Trigonal MoCo2NiSi8 from first principles

MoCo2NiSi8 was modelled from RuCo2NiSi8 (R3m; itself made from CoSi2 by substitution) by replacing Ru by Mo.

We optimised the atoms and lattice with plane-wave PBE in VASP, keeping the symmetry. For comparison we relaxed it with the machine-learned potential SevenNet-l3i5.

Computing times, on virtual CPUs of a shared server
Method | k-points | One run
PBE (VASP) | 10×10×10 | 2.3 min on 8 CPUs
SCAN (VASP) | 10×10×10 | 17 min on 6 CPUs
SevenNet-l3i5 | n/a | 1.6 s on 1 CPU
One run is the wall time to compute the 12-atom cell from scratch, at fixed geometry with those k-points, plus any analysis of its bands, orbitals and charges, which differs between methods.

A machine-learned potential finds that this structure, once disturbed, distorts and gains at least 7 meV per atom. The density of states is a broadened average over interpolated bands, and can be 20% or more from the value at the Fermi level itself. The properties listed below are for a state with no moment on Co or Ni.

Property | Method and value
Formation energy (eV/atom) | PBE gives −0.316, SevenNet-l3i5 gives −0.399
Volume per atom (Å³) | PBE gives 13.72, SevenNet-l3i5 gives 13.54
Bulk modulus (GPa) | SevenNet-l3i5 gives 166
Density of states within 0.4 eV of E_F (states/eV per atom) | PBE gives 0.33

It has no band gap in PBE. The tight-binding model GFN1-xTB disagrees on the volume per atom, giving 15.76 Å³.

At 0 K, SevenNet-l3i5 finds it unstable, with imaginary vibration in a supercell of 48 atoms (down to 143i cm⁻¹).

Trigonal, R3m (No. 160, hexagonal axes), with a = 3.723 Å, c = 41.150 Å
Si 3a (0, 0, 0.0621), 3a (0, 0, 0.6935), 3a (0, 0, 0.8056), 3a (0, 0, 0.4361), 3a (0, 0, 0.5502), 3a (0, 0, 0.1838), 3a (0, 0, 0.3176), 3a (0, 0, 0.9511)
Co 3a (0, 0, 0.0056), 3a (0, 0, 0.7503)
Ni 3a (0, 0, 0.4945)
Mo 3a (0, 0, 0.2496)